Relaxed structures: CoNi2Al3

One point defect at a time was put into CoNi2Al3: Co-on-Al antisite (site 2 of 3); Ni vacancy (site 1 of 3). The perfect cell has 48 atoms. Its lattice was held, and the atoms relaxed.

CoNi2Al3 (P4/mmm), spin-polarized, relaxed in PBEsol:
{"group": "P4/mmm", "cell": {"a": 2.844, "c": 17.173}, "sites": [["Al", "2h", 0.5, 0.5, 0.0842], ["Al", "2h", 0.5, 0.5, 0.253], ["Al", "2h", 0.5, 0.5, 0.416], ["Co", "2g", 0, 0, 0.3349], ["Ni", "1a", 0, 0, 0], ["Ni", "1b", 0, 0, 0.5], ["Ni", "2g", 0, 0, 0.1688]]}

A neutral Co-on-Al antisite (site 2 of 3) in CoNi2Al3 (P4/mmm), 48-atom cell, spin-polarized, relaxed in PBEsol:
{"group": "I4mm", "cell": {"a": 5.689, "c": 34.345}, "sites": [["Al", "2a", 0, 0, 0.0417], ["Al", "2a", 0, 0, 0.1236], ["Al", "2a", 0, 0, 0.2083], ["Al", "2a", 0, 0, 0.2939], ["Al", "2a", 0, 0, 0.457], ["Al", "2a", 0, 0, 0.5417], ["Al", "2a", 0, 0, 0.6236], ["Al", "2a", 0, 0, 0.7084], ["Al", "2a", 0, 0, 0.7928], ["Al", "2a", 0, 0, 0.8764], ["Al", "2a", 0, 0, 0.9573], ["Al", "4b", 0, 0.5, 0.0417], ["Al", "4b", 0, 0.5, 0.1236], ["Al", "4b", 0, 0.5, 0.2083], ["Al", "4b", 0, 0.5, 0.2925], ["Al", "4b", 0, 0.5, 0.3761], ["Al", "4b", 0, 0.5, 0.4575], ["Co", "2a", 0, 0, 0.3765], ["Co", "8c", 0.2479, 0.2479, 0.4167], ["Co", "8c", 0.25, 0.25, 0.5824], ["Ni", "8c", 0.2494, 0.2494, 0.2506], ["Ni", "8c", 0.2497, 0.2497, 0.3347], ["Ni", "8c", 0.2499, 0.2499, 0.6658], ["Ni", "8c", 0.2499, 0.2499, 0.4996]]}

A neutral Ni vacancy (site 1 of 3) in CoNi2Al3 (P4/mmm), 48-atom cell, spin-polarized, relaxed in PBEsol:
{"group": "I4mm", "cell": {"a": 5.689, "c": 34.345}, "sites": [["Al", "8c", 0.244, 0.244, 0.3748], ["Al", "8c", 0.2444, 0.2444, 0.4569], ["Al", "8c", 0.2475, 0.2475, 0.0414], ["Al", "8c", 0.2484, 0.2484, 0.7926], ["Al", "8c", 0.2497, 0.2497, 0.7082], ["Al", "8c", 0.2498, 0.2498, 0.6262], ["Co", "2a", 0, 0, 0.1677], ["Co", "2a", 0, 0, 0.3313], ["Co", "2a", 0, 0, 0.6669], ["Co", "2a", 0, 0, 0.8341], ["Co", "4b", 0, 0.5, 0.1674], ["Co", "4b", 0, 0.5, 0.334], ["Ni", "2a", 0, 0, 0.0846], ["Ni", "2a", 0, 0, 0.2502], ["Ni", "2a", 0, 0, 0.5016], ["Ni", "2a", 0, 0, 0.5831], ["Ni", "2a", 0, 0, 0.7503], ["Ni", "2a", 0, 0, 0.9157], ["Ni", "2a", 0, 0, 0.998], ["Ni", "4b", 0, 0.5, 0.0838], ["Ni", "4b", 0, 0.5, 0.2505], ["Ni", "4b", 0, 0.5, 0.4159], ["Ni", "4b", 0, 0.5, 0.4985]]}
